Relaxed structures: HgZn6S7

In HgZn6S7, every Hg atom was replaced by Be, Mg or Sn. Each began in the structure of HgZn6S7, and the atoms and the lattice relaxed within its symmetry.

BeZn6S7 (R3m), relaxed in PBEsol (VASP):
{"group": "R3m", "cell": {"a": 3.74, "c": 64.247}, "sites": [["Be", "3a", 0, 0, 0.0003], ["S", "3a", 0, 0, 0.0328], ["S", "3a", 0, 0, 0.1784], ["S", "3a", 0, 0, 0.3244], ["S", "3a", 0, 0, 0.4632], ["S", "3a", 0, 0, 0.6089], ["S", "3a", 0, 0, 0.7479], ["S", "3a", 0, 0, 0.8937], ["Zn", "3a", 0, 0, 0.1424], ["Zn", "3a", 0, 0, 0.2883], ["Zn", "3a", 0, 0, 0.4272], ["Zn", "3a", 0, 0, 0.5729], ["Zn", "3a", 0, 0, 0.712], ["Zn", "3a", 0, 0, 0.8577]]}

MgZn6S7 (R3m), relaxed in r2SCAN (VASP):
{"group": "R3m", "cell": {"a": 3.834, "c": 65.853}, "sites": [["Mg", "3a", 0, 0, 0], ["S", "3a", 0, 0, 0.1077], ["S", "3a", 0, 0, 0.2488], ["S", "3a", 0, 0, 0.394], ["S", "3a", 0, 0, 0.5351], ["S", "3a", 0, 0, 0.6803], ["S", "3a", 0, 0, 0.8214], ["S", "3a", 0, 0, 0.9628], ["Zn", "3a", 0, 0, 0.1431], ["Zn", "3a", 0, 0, 0.2842], ["Zn", "3a", 0, 0, 0.4294], ["Zn", "3a", 0, 0, 0.5705], ["Zn", "3a", 0, 0, 0.7157], ["Zn", "3a", 0, 0, 0.8568]]}

SnZn6S7 (R3m), unstable to distortion according to a learned potential, relaxed in PBEsol (VASP):
{"group": "R3m", "cell": {"a": 3.802, "c": 69.119}, "sites": [["S", "3a", 0, 0, 0.1103], ["S", "3a", 0, 0, 0.2442], ["S", "3a", 0, 0, 0.3989], ["S", "3a", 0, 0, 0.5329], ["S", "3a", 0, 0, 0.6878], ["S", "3a", 0, 0, 0.8216], ["S", "3a", 0, 0, 0.9557], ["Sn", "3a", 0, 0, 0.9988], ["Zn", "3a", 0, 0, 0.1443], ["Zn", "3a", 0, 0, 0.2781], ["Zn", "3a", 0, 0, 0.4329], ["Zn", "3a", 0, 0, 0.567], ["Zn", "3a", 0, 0, 0.7218], ["Zn", "3a", 0, 0, 0.8556]]}
